Relaxed structures: CaHBr

Sheets with different numbers of (001) layers were taken from layered CaHBr, stacked as in the bulk. Each sheet stands free in vacuum, and its atoms and in-plane lattice relaxed.

CaHBr (P4/nmm), relaxed in PBE+D3(BJ):
{"group": "P4/nmm", "origin": 2, "cell": {"a": 3.824, "c": 7.778}, "sites": [["Br", "2c", 0.25, 0.25, 0.6688], ["Ca", "2c", 0.25, 0.25, 0.1635], ["H", "2a", 0.25, 0.75, 0]]}

A sheet of CaHBr (P4/nmm), 1 layer, relaxed in PBE+D3(BJ):
6
Lattice="3.7848 0 0 0 3.7848 0 0 0 18.1523" pbc="T T F"
Br 0 1.892 6.414
Ca 1.892 0 7.791
H 0 0 9.076
H 1.892 1.892 9.076
Ca 0 1.892 10.362
Br 1.892 0 11.738

A sheet of CaHBr (P4/nmm), 2 layers, relaxed in PBE+D3(BJ) (doubtful):
12
Lattice="3.8046 0 0 0 3.8046 0 0 0 25.9305" pbc="T T F"
Br 0 1.902 6.425
Ca 1.902 0 7.793
H 0 0 9.069
H 1.902 1.902 9.069
Ca 0 1.902 10.345
Br 1.902 0 11.656
Br 0 1.902 14.274
Ca 1.902 0 15.586
H 0 0 16.862
H 1.902 1.902 16.862
Ca 0 1.902 18.138
Br 1.902 0 19.505

A sheet of CaHBr (P4/nmm), 3 layers, relaxed in PBE+D3(BJ) (doubtful):
18
Lattice="3.8161 0 0 0 3.8161 0 0 0 33.7086" pbc="T T F"
Br 0 1.908 6.505
Ca 1.908 0 7.868
H 0 0 9.139
H 1.908 1.908 9.139
Ca 0 1.908 10.412
Br 1.908 0 11.712
Br 0 1.908 14.288
Ca 1.908 0 15.586
H 0 0 16.854
H 1.908 1.908 16.854
Ca 0 1.908 18.123
Br 1.908 0 19.421
Br 0 1.908 21.997
Ca 1.908 0 23.297
H 0 0 24.569
H 1.908 1.908 24.569
Ca 0 1.908 25.841
Br 1.908 0 27.203
